Relaxed structures: CsLiMoO4

In CsLiMoO4, every O atom was replaced by S or Se. Each began in the structure of CsLiMoO4, and the atoms and the lattice relaxed within its symmetry.

CsLiMoO4 (F-43m), relaxed in LDA+U (our DFT code):
{"group": "F-43m", "cell": {"a": 8.257}, "sites": [["Cs", "4d", 0.25, 0.25, 0.75], ["Li", "4b", 0, 0, 0.5], ["Mo", "4c", 0.25, 0.25, 0.25], ["O", "16e", 0.1273, 0.1273, 0.3727]]}

CsLiMoO4 (F-43m), relaxed in RPBE (SIESTA):
{"group": "F-43m", "cell": {"a": 8.686}, "sites": [["Cs", "4d", 0.25, 0.25, 0.75], ["Li", "4b", 0, 0, 0.5], ["Mo", "4c", 0.25, 0.25, 0.25], ["O", "16e", 0.131, 0.131, 0.369]]}

CsLiMoSe4 (F-43m), unstable to distortion according to a learned potential, relaxed in LDA+U (our DFT code):
{"group": "F-43m", "cell": {"a": 10.663}, "sites": [["Cs", "4d", 0.25, 0.25, 0.75], ["Li", "4b", 0, 0, 0.5], ["Mo", "4c", 0.25, 0.25, 0.25], ["Se", "16e", 0.1266, 0.1266, 0.3734]]}

CsLiMoSe4 (F-43m), unstable to distortion according to a learned potential, relaxed in RPBE (SIESTA):
{"group": "F-43m", "cell": {"a": 11.295}, "sites": [["Cs", "4d", 0.25, 0.25, 0.75], ["Li", "4b", 0, 0, 0.5], ["Mo", "4c", 0.25, 0.25, 0.25], ["Se", "16e", 0.1302, 0.1302, 0.3698]]}
